V6Mo3Al2Zn (Immm)

V6Mo3Al2Zn was derived from V2MoAl (Fm-3m) by replacing 33.3% of the Al by Zn in an ordered pattern.

We optimised the atoms and lattice with plane-wave PBEsol, keeping the symmetry. For comparison we relaxed it with the hybrid HSE06 and the machine-learned potential MACE-MPA-0.

Computing times, on virtual CPUs of a shared AMD EPYC server
Method | k-points | One run
PBEsol | 7×7×7 | 49 s on 1 CPU
r2SCAN | 7×7×7 | 51 s on 1 CPU
HISS | 7×7×7 | 49 s on 12 CPUs
HSE06 | 7×7×7 | 46 s on 12 CPUs
MACE-MPA-0 | n/a | under 1 s on 1 CPU
One run is the wall time to compute the 12-atom cell from scratch, at fixed geometry with those k-points, plus any analysis of its bands, orbitals and charges, which differs between methods.

HSE06 tends to make a metal's bands too wide and its moments too large, so a GGA is often nearer to measurement. The density of states is a broadened average over interpolated bands, and can be 20% or more from the value at the Fermi level itself.

Property | Method and value
Formation energy (eV/atom) | PBEsol gives −0.078, HSE06 gives −0.096, MACE-MPA-0 gives −0.094
Volume per atom (Å³) | PBEsol gives 13.81, HSE06 gives 13.90, MACE-MPA-0 gives 14.09
Bulk modulus (GPa) | PBEsol gives 197, HSE06 gives 202, MACE-MPA-0 gives 182
Density of states within 0.4 eV of E_F (states/eV per atom) | PBEsol gives 1.03, HSE06 gives 0.68
Shear modulus (GPa) | PBEsol gives 48, HSE06 gives 60, MACE-MPA-0 gives 63
Debye temperature from elasticity (K) | PBEsol gives 363, HSE06 gives 406, MACE-MPA-0 gives 417

It has no band gap in PBEsol, and the states at the Fermi level are mainly V d. It has none in HISS or HSE06 either.

At 0 K, PBEsol finds no imaginary vibration at the zone centre.

data_V6Mo3Al2Zn
_symmetry_space_group_name_H-M 'Immm'
_symmetry_Int_Tables_number 71
_cell_length_a 4.27
_cell_length_b 6.067
_cell_length_c 12.792
_cell_angle_alpha 90
_cell_angle_beta 90
_cell_angle_gamma 90
loop_
_atom_site_label
_atom_site_fract_x
_atom_site_fract_y
_atom_site_fract_z
Zn1 0 0.5 0
Al1 0.5 0 0.1659
V1 0 0.2447 0.5
V2 0 0.2511 0.1653
Mo1 0 0 0
Mo2 0 0 0.3325